Relaxed structures: Sc4Ga3Si

In Sc4Ga3Si, one Si atom in 4 was replaced by Ge, In or Sb. All runs used one cell of 32 atoms, in which the atoms and the lattice relaxed.

Sc4Ga3Si (Pmm2), relaxed in HSE06:
{"group": "Pmm2", "cell": {"a": 3.811, "b": 4.061, "c": 10.116}, "sites": [["Ga", "1a", 0, 0, 0.7199], ["Ga", "1b", 0, 0.5, 0.2171], ["Ga", "1c", 0.5, 0, 0.5556], ["Sc", "1a", 0, 0, 0.9999], ["Sc", "1b", 0, 0.5, 0.4999], ["Sc", "1c", 0.5, 0, 0.2719], ["Sc", "1d", 0.5, 0.5, 0.7788], ["Si", "1d", 0.5, 0.5, 0.0572]]}

Ge substituting for Si in Sc4Ga3Si (Pmm2), 1 in 4, relaxed in r2SCAN:
{"group": "Fmm2", "cell": {"a": 8.09, "b": 15.259, "c": 20.231}, "sites": [["Ga", "8b", 0.25, 0.25, 0.403], ["Ga", "8c", 0, 0.125, 0.7335], ["Ga", "8c", 0, 0.1259, 0.2343], ["Ga", "8d", 0.2499, 0, 0.4029], ["Ga", "16e", 0.25, 0.1251, 0.4847], ["Ge", "4a", 0, 0, 0.1518], ["Sc", "4a", 0, 0, 0.0131], ["Sc", "4a", 0, 0, 0.5145], ["Sc", "8b", 0.25, 0.25, 0.2614], ["Sc", "8c", 0, 0.125, 0.3748], ["Sc", "8c", 0, 0.1251, 0.8746], ["Sc", "8c", 0, 0.25, 0.5145], ["Sc", "8d", 0.2496, 0, 0.7615], ["Sc", "16e", 0.2486, 0.1258, 0.6248], ["Si", "4a", 0, 0, 0.6539], ["Si", "8c", 0, 0.2498, 0.1541]]}

Ge substituting for Si in Sc4Ga3Si (Pmm2), 1 in 4, relaxed in PBEsol:
{"group": "Fmm2", "cell": {"a": 7.98, "b": 15.155, "c": 20.123}, "sites": [["Ga", "8b", 0.25, 0.25, 0.0973], ["Ga", "8c", 0, 0.125, 0.7663], ["Ga", "8c", 0, 0.1258, 0.2655], ["Ga", "8d", 0.2499, 0, 0.0973], ["Ga", "16e", 0.2499, 0.1251, 0.015], ["Ge", "4a", 0, 0, 0.3484], ["Sc", "4a", 0, 0, 0.4864], ["Sc", "4a", 0, 0, 0.9849], ["Sc", "8b", 0.25, 0.25, 0.2382], ["Sc", "8c", 0, 0.125, 0.1258], ["Sc", "8c", 0, 0.1251, 0.626], ["Sc", "8c", 0, 0.25, 0.4849], ["Sc", "8d", 0.2497, 0, 0.7382], ["Sc", "16e", 0.2487, 0.1259, 0.8755], ["Si", "4a", 0, 0, 0.8463], ["Si", "8c", 0, 0.2498, 0.3461]]}

Ge substituting for Si in Sc4Ga3Si (Pmm2), 1 in 4, relaxed in HSE06:
{"group": "Fmm2", "cell": {"a": 8.131, "b": 15.264, "c": 20.249}, "sites": [["Ga", "8b", 0.25, 0.25, 0.0971], ["Ga", "8c", 0, 0.125, 0.7664], ["Ga", "8c", 0, 0.1259, 0.2656], ["Ga", "8d", 0.2498, 0, 0.0972], ["Ga", "16e", 0.25, 0.1251, 0.015], ["Ge", "4a", 0, 0, 0.3484], ["Sc", "4a", 0, 0, 0.4872], ["Sc", "4a", 0, 0, 0.9856], ["Sc", "8b", 0.25, 0.25, 0.2389], ["Sc", "8c", 0, 0.125, 0.1248], ["Sc", "8c", 0, 0.1251, 0.625], ["Sc", "8c", 0, 0.25, 0.9857], ["Sc", "8d", 0.2494, 0, 0.7388], ["Sc", "16e", 0.2484, 0.1259, 0.8751], ["Si", "4a", 0, 0, 0.8465], ["Si", "8c", 0, 0.2498, 0.3463]]}

In substituting for Si in Sc4Ga3Si (Pmm2), 1 in 4, relaxed in r2SCAN:
{"group": "Fmm2", "cell": {"a": 8.118, "b": 15.384, "c": 20.328}, "sites": [["Ga", "8b", 0.25, 0.25, 0.0969], ["Ga", "8c", 0, 0.125, 0.7663], ["Ga", "8c", 0, 0.1276, 0.2638], ["Ga", "8d", 0.2477, 0, 0.0971], ["Ga", "16e", 0.2491, 0.1258, 0.0157], ["In", "4a", 0, 0, 0.3514], ["Sc", "4a", 0, 0, 0.4926], ["Sc", "4a", 0, 0, 0.9852], ["Sc", "8b", 0.25, 0.25, 0.2376], ["Sc", "8c", 0, 0.1249, 0.6252], ["Sc", "8c", 0, 0.1263, 0.1249], ["Sc", "8c", 0, 0.2496, 0.4856], ["Sc", "8d", 0.2471, 0, 0.7378], ["Sc", "16e", 0.2403, 0.1299, 0.8756], ["Si", "4a", 0, 0, 0.8454], ["Si", "8c", 0, 0.2481, 0.3446]]}

In substituting for Si in Sc4Ga3Si (Pmm2), 1 in 4, relaxed in PBEsol:
{"group": "Fmm2", "cell": {"a": 8.008, "b": 15.265, "c": 20.232}, "sites": [["Ga", "8b", 0.25, 0.25, 0.0972], ["Ga", "8c", 0, 0.1251, 0.7662], ["Ga", "8c", 0, 0.1272, 0.2635], ["Ga", "8d", 0.2479, 0, 0.0974], ["Ga", "16e", 0.2488, 0.1257, 0.0154], ["In", "4a", 0, 0, 0.3517], ["Sc", "4a", 0, 0, 0.4922], ["Sc", "4a", 0, 0, 0.9846], ["Sc", "8b", 0.25, 0.25, 0.2374], ["Sc", "8c", 0, 0.1249, 0.6258], ["Sc", "8c", 0, 0.1261, 0.1254], ["Sc", "8c", 0, 0.2494, 0.4849], ["Sc", "8d", 0.2471, 0, 0.7372], ["Sc", "16e", 0.2402, 0.1302, 0.876], ["Si", "4a", 0, 0, 0.8456], ["Si", "8c", 0, 0.2477, 0.3448]]}

In substituting for Si in Sc4Ga3Si (Pmm2), 1 in 4, relaxed in HSE06:
{"group": "Fmm2", "cell": {"a": 8.16, "b": 15.394, "c": 20.344}, "sites": [["Ga", "8b", 0.25, 0.25, 0.097], ["Ga", "8c", 0, 0.1251, 0.7661], ["Ga", "8c", 0, 0.1276, 0.264], ["Ga", "8d", 0.2474, 0, 0.0971], ["Ga", "16e", 0.249, 0.1258, 0.0155], ["In", "4a", 0, 0, 0.3514], ["Sc", "4a", 0, 0, 0.4927], ["Sc", "4a", 0, 0, 0.9852], ["Sc", "8b", 0.25, 0.25, 0.2378], ["Sc", "8c", 0, 0.1247, 0.6248], ["Sc", "8c", 0, 0.1267, 0.1246], ["Sc", "8c", 0, 0.2497, 0.4858], ["Sc", "8d", 0.2466, 0, 0.7383], ["Sc", "16e", 0.24, 0.1297, 0.8753], ["Si", "4a", 0, 0, 0.8457], ["Si", "8c", 0, 0.2482, 0.345]]}

Sb substituting for Si in Sc4Ga3Si (Pmm2), 1 in 4, relaxed in r2SCAN:
{"group": "Fmm2", "cell": {"a": 8.132, "b": 15.316, "c": 20.323}, "sites": [["Ga", "8b", 0.25, 0.25, 0.4033], ["Ga", "8c", 0, 0.1249, 0.7337], ["Ga", "8c", 0, 0.1294, 0.2386], ["Ga", "8d", 0.2495, 0, 0.4025], ["Ga", "16e", 0.2493, 0.1252, 0.4845], ["Sb", "4a", 0, 0, 0.1475], ["Sc", "4a", 0, 0, 0.0068], ["Sc", "4a", 0, 0, 0.5144], ["Sc", "8b", 0.25, 0.25, 0.2619], ["Sc", "8c", 0, 0.1253, 0.3759], ["Sc", "8c", 0, 0.1262, 0.8746], ["Sc", "8c", 0, 0.2493, 0.014], ["Sc", "8d", 0.2481, 0, 0.7621], ["Sc", "16e", 0.2417, 0.1303, 0.6243], ["Si", "4a", 0, 0, 0.6535], ["Si", "8c", 0, 0.2485, 0.155]]}

Sb substituting for Si in Sc4Ga3Si (Pmm2), 1 in 4, relaxed in PBEsol:
{"group": "Fmm2", "cell": {"a": 8.021, "b": 15.205, "c": 20.217}, "sites": [["Ga", "8b", 0.25, 0.25, 0.0971], ["Ga", "8c", 0, 0.125, 0.7662], ["Ga", "8c", 0, 0.129, 0.2614], ["Ga", "8d", 0.2496, 0, 0.0978], ["Ga", "16e", 0.2491, 0.1252, 0.0152], ["Sb", "4a", 0, 0, 0.3524], ["Sc", "4a", 0, 0, 0.4927], ["Sc", "4a", 0, 0, 0.9849], ["Sc", "8b", 0.25, 0.25, 0.2378], ["Sc", "8c", 0, 0.1251, 0.1246], ["Sc", "8c", 0, 0.1259, 0.6261], ["Sc", "8c", 0, 0.2492, 0.4851], ["Sc", "8d", 0.2481, 0, 0.7376], ["Sc", "16e", 0.2416, 0.1303, 0.876], ["Si", "4a", 0, 0, 0.8467], ["Si", "8c", 0, 0.2481, 0.3452]]}

Sb substituting for Si in Sc4Ga3Si (Pmm2), 1 in 4, relaxed in HSE06:
{"group": "Fmm2", "cell": {"a": 8.185, "b": 15.291, "c": 20.339}, "sites": [["Ga", "8b", 0.25, 0.25, 0.4031], ["Ga", "8c", 0, 0.125, 0.7337], ["Ga", "8c", 0, 0.1293, 0.2387], ["Ga", "8d", 0.2496, 0, 0.4023], ["Ga", "16e", 0.2494, 0.1252, 0.4849], ["Sb", "4a", 0, 0, 0.1471], ["Sc", "4a", 0, 0, 0.0067], ["Sc", "4a", 0, 0, 0.5143], ["Sc", "8b", 0.25, 0.25, 0.2615], ["Sc", "8c", 0, 0.1254, 0.3763], ["Sc", "8c", 0, 0.1265, 0.875], ["Sc", "8c", 0, 0.2493, 0.0136], ["Sc", "8d", 0.2482, 0, 0.7618], ["Sc", "16e", 0.2417, 0.1303, 0.6246], ["Si", "4a", 0, 0, 0.6529], ["Si", "8c", 0, 0.2484, 0.1547]]}
